Relaxed structures: MgTiO3

Films of MgTiO3 with (10-11) faces were cut to different thicknesses. Each has the bulk's composition, and bare surfaces. The in-plane lattice was held at the bulk's, and all atoms relaxed.

The (10-11) surface of MgTiO3 (R-3), 4.2 Å film, relaxed in HSE06:
10
Lattice="5.0427 0 0 -2.5214 4.8467 0 0 0 16.6526" pbc="T T F"
Mg 2.36 3.035 6.909
O 1.603 1.272 7.238
O -0.806 3.157 7.347
O 1.596 4.786 7.291
Ti -0.042 4.692 8.11
Ti 0.042 1.472 8.543
O 0.806 3.006 9.305
O 0.919 0.045 9.415
O 3.447 1.378 9.362
Mg 2.683 3.128 9.744

The (10-11) surface of MgTiO3 (R-3), 4.2 Å film, relaxed in PBEsol:
10
Lattice="5.0501 0 0 -2.525 4.844 0 0 0 16.6526" pbc="T T F"
Mg 2.342 3.038 6.918
O 1.595 1.26 7.224
O 1.601 4.809 7.28
O -0.825 3.146 7.368
Ti -0.041 4.694 8.116
Ti 0.041 1.467 8.536
O 0.825 3.014 9.284
O 0.93 0.056 9.429
O 3.449 1.351 9.373
Mg 2.709 3.122 9.734

The (10-11) surface of MgTiO3 (R-3), 4.2 Å film, relaxed in r2SCAN:
10
Lattice="5.0537 0 0 -2.5269 4.851 0 0 0 16.6526" pbc="T T F"
Mg 2.362 3.041 6.901
O 1.607 1.275 7.23
O -0.813 3.152 7.346
O 1.606 4.796 7.283
Ti -0.041 4.696 8.11
Ti 0.041 1.473 8.543
O 0.813 3.017 9.307
O 0.92 0.043 9.423
O 3.448 1.373 9.37
Mg 2.691 3.128 9.751

The (10-11) surface of MgTiO3 (R-3), 4.2 Å film, relaxed in r2SCAN+D3(BJ):
10
Lattice="5.0382 0 0 -2.5191 4.8284 0 0 0 16.6526" pbc="T T F"
Mg 2.361 3.028 6.894
O 1.6 1.27 7.229
O -0.805 3.129 7.344
O 1.606 4.779 7.28
Ti -0.038 4.672 8.116
Ti 0.038 1.468 8.537
O 0.805 3.011 9.309
O 0.919 0.042 9.424
O 3.433 1.361 9.373
Mg 2.678 3.112 9.759

The (10-11) surface of MgTiO3 (R-3), 8.3 Å film, relaxed in HSE06:
20
Lattice="5.0427 0 0 -2.5214 4.8467 0 0 0 20.8233" pbc="T T F"
O -0.764 3.909 6.536
Mg 2.598 3.04 7.044
O 1.171 1.575 7.455
Ti 2.407 0.09 7.765
O 1.682 4.382 8.075
O 3.439 1.938 8.467
Ti 0.022 1.215 8.884
O -1.017 4.599 9.302
Mg 2.507 3.254 9.824
O 0.714 2.378 10.178
O 4.329 0.256 10.645
Mg 0.014 4.227 11
O 3.538 2.881 11.522
Ti -0.022 1.419 11.939
O 1.604 0.696 12.357
O 0.839 3.098 12.748
Ti 2.636 2.544 13.058
O 3.871 1.059 13.369
Mg -0.077 4.44 13.779
O -1.758 3.571 14.288

The (10-11) surface of MgTiO3 (R-3), 8.3 Å film, relaxed in PBEsol:
20
Lattice="5.0501 0 0 -2.525 4.844 0 0 0 20.8233" pbc="T T F"
O -0.755 3.907 6.525
Mg 2.608 3.04 7.025
O 1.174 1.577 7.447
Ti 2.42 0.092 7.774
O 1.691 4.372 8.081
O 3.44 1.935 8.457
Ti 0.028 1.217 8.88
O -1.016 4.593 9.307
Mg 2.507 3.249 9.813
O 0.712 2.38 10.182
O 4.338 0.252 10.641
Mg 0.018 4.227 11.011
O 3.541 2.884 11.517
Ti -0.028 1.416 11.944
O 1.61 0.697 12.366
O 0.834 3.104 12.742
Ti 2.63 2.541 13.049
O 3.876 1.055 13.376
Mg -0.083 4.436 13.798
O -1.771 3.569 14.298

The (10-11) surface of MgTiO3 (R-3), 8.3 Å film, relaxed in r2SCAN:
20
Lattice="5.0537 0 0 -2.5269 4.851 0 0 0 20.8233" pbc="T T F"
O -0.767 3.894 6.531
Mg 2.598 3.033 7.031
O 1.171 1.574 7.437
Ti 2.415 0.082 7.765
O 1.69 4.375 8.075
O 3.438 1.942 8.467
Ti 0.023 1.221 8.878
O -1.015 4.601 9.309
Mg 2.512 3.262 9.817
O 0.718 2.386 10.176
O 4.335 0.25 10.647
Mg 0.015 4.225 11.007
O 3.542 2.886 11.514
Ti -0.023 1.415 11.945
O 1.616 0.694 12.356
O 0.837 3.112 12.748
Ti 2.639 2.554 13.058
O 3.882 1.062 13.386
Mg -0.071 4.454 13.793
O -1.76 3.593 14.292

The (10-11) surface of MgTiO3 (R-3), 8.3 Å film, relaxed in r2SCAN+D3(BJ):
20
Lattice="5.0382 0 0 -2.5191 4.8284 0 0 0 20.8233" pbc="T T F"
O -0.76 3.869 6.53
Mg 2.589 3.015 7.028
O 1.164 1.565 7.435
Ti 2.409 0.079 7.769
O 1.688 4.35 8.08
O 3.423 1.931 8.47
Ti 0.023 1.214 8.881
O -1.01 4.579 9.312
Mg 2.504 3.244 9.815
O 0.717 2.377 10.178
O 4.321 0.247 10.645
Mg 0.015 4.208 11.008
O 3.53 2.873 11.511
Ti -0.023 1.409 11.942
O 1.615 0.693 12.353
O 0.831 3.103 12.743
Ti 2.629 2.545 13.055
O 3.875 1.059 13.388
Mg -0.07 4.438 13.795
O -1.76 3.583 14.293

The (10-11) surface of MgTiO3 (R-3), 12.5 Å film, relaxed in HSE06:
30
Lattice="5.0427 0 0 -2.5214 4.8467 0 0 0 24.9941" pbc="T T F"
O -0.773 3.894 6.552
Mg 2.583 3.036 7.056
O 1.163 1.568 7.44
Ti 2.395 0.082 7.775
O 1.675 4.395 8.066
O 3.418 1.94 8.482
Ti 0.007 1.218 8.86
O -1.027 4.605 9.315
Mg 2.515 3.254 9.869
O 0.693 2.41 10.148
O 4.334 0.274 10.639
Mg 0.004 4.253 11.04
O 3.505 2.845 11.584
Ti -0.003 1.473 11.862
O 1.656 0.752 12.299
O 0.865 3.198 12.695
Ti 2.524 2.478 13.132
O 4.059 1.106 13.41
Mg -0.004 4.544 13.955
O -1.813 3.676 14.356
O 1.828 1.54 14.846
Mg 0.006 0.697 15.125
O 1.027 4.192 15.679
Ti 2.514 2.733 16.134
O -0.897 2.01 16.512
O -1.675 4.402 16.928
Ti 0.127 3.868 17.219
O 1.359 2.383 17.554
Mg -0.061 0.915 17.938
O 3.294 0.057 18.442

The (10-11) surface of MgTiO3 (R-3), 12.5 Å film, relaxed in PBEsol:
30
Lattice="5.0501 0 0 -2.525 4.844 0 0 0 24.9941" pbc="T T F"
O -0.761 3.887 6.539
Mg 2.595 3.032 7.036
O 1.168 1.567 7.429
Ti 2.41 0.081 7.78
O 1.686 4.381 8.073
O 3.422 1.934 8.473
Ti 0.016 1.217 8.854
O -1.025 4.595 9.316
Mg 2.517 3.246 9.856
O 0.693 2.411 10.147
O 4.343 0.266 10.635
Mg 0.006 4.247 11.039
O 3.511 2.846 11.579
Ti -0.003 1.464 11.865
O 1.662 0.747 12.302
O 0.863 3.201 12.692
Ti 2.528 2.484 13.129
O 4.064 1.102 13.415
Mg -0.006 4.546 13.955
O -1.818 3.682 14.359
O 1.832 1.538 14.847
Mg 0.008 0.702 15.138
O 1.025 4.197 15.678
Ti 2.509 2.731 16.14
O -0.897 2.014 16.521
O -1.685 4.412 16.921
Ti 0.115 3.867 17.215
O 1.357 2.382 17.565
Mg -0.07 0.916 17.958
O 3.286 0.062 18.455

The (10-11) surface of MgTiO3 (R-3), 12.5 Å film, relaxed in r2SCAN:
30
Lattice="5.0537 0 0 -2.5269 4.851 0 0 0 24.9941" pbc="T T F"
O -0.774 3.877 6.543
Mg 2.585 3.026 7.038
O 1.164 1.565 7.419
Ti 2.405 0.073 7.771
O 1.685 4.384 8.064
O 3.419 1.941 8.478
Ti 0.009 1.222 8.851
O -1.024 4.604 9.318
Mg 2.519 3.26 9.855
O 0.698 2.415 10.142
O 4.339 0.264 10.636
Mg 0.004 4.247 11.039
O 3.51 2.85 11.574
Ti -0.003 1.463 11.865
O 1.665 0.745 12.297
O 0.862 3.209 12.697
Ti 2.53 2.491 13.129
O 4.07 1.104 13.42
Mg -0.004 4.558 13.955
O -1.812 3.69 14.358
O 1.829 1.539 14.852
Mg 0.008 0.694 15.139
O 1.024 4.201 15.676
Ti 2.517 2.732 16.143
O -0.892 2.013 16.516
O -1.685 4.421 16.93
Ti 0.122 3.881 17.223
O 1.362 2.389 17.576
Mg -0.058 0.928 17.956
O 3.301 0.077 18.451

The (10-11) surface of MgTiO3 (R-3), 12.5 Å film, relaxed in r2SCAN+D3(BJ):
30
Lattice="5.0382 0 0 -2.5191 4.8284 0 0 0 24.9941" pbc="T T F"
O -0.766 3.849 6.548
Mg 2.577 3.006 7.042
O 1.157 1.554 7.422
Ti 2.4 0.067 7.78
O 1.683 4.356 8.076
O 3.404 1.927 8.487
Ti 0.011 1.213 8.86
O -1.02 4.58 9.327
Mg 2.511 3.241 9.859
O 0.698 2.404 10.149
O 4.324 0.26 10.64
Mg 0.004 4.227 11.043
O 3.499 2.838 11.573
Ti -0.003 1.456 11.867
O 1.663 0.74 12.298
O 0.856 3.196 12.696
Ti 2.522 2.48 13.127
O 4.058 1.098 13.421
Mg -0.004 4.537 13.951
O -1.805 3.676 14.355
O 1.821 1.531 14.845
Mg 0.008 0.695 15.135
O 1.02 4.184 15.668
Ti 2.508 2.723 16.134
O -0.885 2.008 16.507
O -1.683 4.408 16.918
Ti 0.119 3.868 17.214
O 1.362 2.382 17.572
Mg -0.058 0.93 17.952
O 3.285 0.087 18.446

The (10-11) surface of MgTiO3 (R-3), 16.7 Å film, relaxed in HSE06:
40
Lattice="5.0427 0 0 -2.5214 4.8467 0 0 0 29.1648" pbc="T T F"
O -0.767 3.899 6.554
Mg 2.589 3.038 7.056
O 1.167 1.57 7.445
Ti 2.401 0.085 7.78
O 1.681 4.393 8.073
O 3.424 1.94 8.48
Ti 0.014 1.22 8.865
O -1.023 4.607 9.319
Mg 2.513 3.257 9.859
O 0.695 2.41 10.153
O 4.335 0.273 10.646
Mg 0.003 4.253 11.047
O 3.503 2.843 11.574
Ti -0.008 1.469 11.873
O 1.659 0.761 12.3
O 0.854 3.203 12.699
Ti 2.515 2.48 13.108
O 4.058 1.113 13.422
Mg 0.001 4.547 13.99
O -1.837 3.707 14.325
O 1.837 1.56 14.84
Mg -0.001 0.721 15.175
O 0.985 4.155 15.742
Ti 2.528 2.788 16.057
O -0.854 2.065 16.466
O -1.659 4.507 16.865
Ti 0.008 3.799 17.292
O 1.539 2.424 17.591
Mg -0.003 1.015 18.118
O 3.229 0.148 18.519
O -0.695 2.857 19.012
Mg 2.53 2.01 19.305
O 1.023 0.66 19.846
Ti -0.014 4.047 20.299
O 1.619 3.328 20.684
O 3.362 0.875 21.092
Ti 0.121 0.336 21.385
O -1.167 3.697 21.72
Mg 2.454 2.23 22.109
O 0.767 1.369 22.611

The (10-11) surface of MgTiO3 (R-3), 16.7 Å film, relaxed in PBEsol:
40
Lattice="5.0501 0 0 -2.525 4.844 0 0 0 29.1648" pbc="T T F"
O -0.753 3.891 6.539
Mg 2.603 3.034 7.033
O 1.173 1.568 7.431
Ti 2.418 0.083 7.782
O 1.693 4.378 8.076
O 3.428 1.932 8.467
Ti 0.024 1.218 8.856
O -1.02 4.597 9.317
Mg 2.517 3.248 9.845
O 0.697 2.409 10.149
O 4.345 0.264 10.638
Mg 0.007 4.245 11.045
O 3.511 2.842 11.566
Ti -0.006 1.459 11.872
O 1.664 0.753 12.301
O 0.853 3.203 12.695
Ti 2.521 2.483 13.103
O 4.063 1.106 13.423
Mg 0.001 4.545 13.989
O -1.839 3.711 14.325
O 1.839 1.553 14.84
Mg -0.001 0.72 15.176
O 0.987 4.159 15.742
Ti 2.529 2.781 16.062
O -0.853 2.061 16.47
O -1.664 4.512 16.864
Ti 0.006 3.806 17.293
O 1.539 2.422 17.599
Mg -0.007 1.019 18.12
O 3.23 0.157 18.526
O -0.697 2.856 19.016
Mg 2.533 2.017 19.32
O 1.02 0.668 19.848
Ti -0.024 4.046 20.309
O 1.622 3.333 20.698
O 3.357 0.887 21.089
Ti 0.107 0.338 21.383
O -1.173 3.697 21.734
Mg 2.447 2.231 22.132
O 0.753 1.374 22.626

The (10-11) surface of MgTiO3 (R-3), 16.7 Å film, relaxed in r2SCAN:
40
Lattice="5.0537 0 0 -2.5269 4.851 0 0 0 29.1648" pbc="T T F"
O -0.768 3.882 6.541
Mg 2.592 3.028 7.034
O 1.169 1.567 7.419
Ti 2.411 0.075 7.771
O 1.69 4.383 8.065
O 3.425 1.941 8.473
Ti 0.016 1.224 8.852
O -1.02 4.606 9.317
Mg 2.518 3.263 9.843
O 0.701 2.415 10.142
O 4.34 0.263 10.639
Mg 0.004 4.247 11.042
O 3.509 2.848 11.56
Ti -0.007 1.459 11.871
O 1.667 0.752 12.294
O 0.851 3.212 12.697
Ti 2.521 2.491 13.101
O 4.069 1.108 13.428
Mg 0.001 4.558 13.986
O -1.835 3.718 14.324
O 1.835 1.555 14.841
Mg -0.001 0.714 15.179
O 0.985 4.164 15.737
Ti 2.532 2.781 16.063
O -0.851 2.061 16.468
O -1.667 4.52 16.871
Ti 0.007 3.814 17.294
O 1.544 2.425 17.605
Mg -0.004 1.026 18.123
O 3.24 0.158 18.526
O -0.701 2.857 19.022
Mg 2.536 2.01 19.322
O 1.02 0.666 19.848
Ti -0.016 4.048 20.313
O 1.629 3.331 20.692
O 3.363 0.889 21.1
Ti 0.116 0.346 21.394
O -1.169 3.705 21.746
Mg 2.462 2.244 22.131
O 0.768 1.391 22.624

The (10-11) surface of MgTiO3 (R-3), 16.7 Å film, relaxed in r2SCAN+D3(BJ):
40
Lattice="5.0382 0 0 -2.5191 4.8284 0 0 0 29.1648" pbc="T T F"
O -0.762 3.854 6.552
Mg 2.581 3.008 7.044
O 1.16 1.556 7.429
Ti 2.404 0.07 7.786
O 1.686 4.355 8.083
O 3.408 1.928 8.489
Ti 0.015 1.215 8.867
O -1.018 4.582 9.332
Mg 2.509 3.243 9.854
O 0.699 2.404 10.156
O 4.324 0.258 10.648
Mg 0.003 4.225 11.051
O 3.498 2.834 11.565
Ti -0.008 1.45 11.879
O 1.664 0.745 12.301
O 0.845 3.198 12.703
Ti 2.513 2.479 13.105
O 4.056 1.101 13.434
Mg 0.001 4.537 13.987
O -1.827 3.703 14.326
O 1.827 1.545 14.839
Mg -0.001 0.711 15.177
O 0.982 4.146 15.731
Ti 2.525 2.769 16.059
O -0.845 2.05 16.462
O -1.664 4.503 16.864
Ti 0.008 3.797 17.286
O 1.541 2.414 17.6
Mg -0.003 1.022 18.113
O 3.233 0.162 18.517
O -0.699 2.844 19.009
Mg 2.529 2.004 19.311
O 1.018 0.665 19.833
Ti -0.015 4.032 20.298
O 1.63 3.32 20.676
O 3.352 0.893 21.082
Ti 0.115 0.35 21.379
O -1.16 3.691 21.736
Mg 2.457 2.239 22.121
O 0.762 1.394 22.613
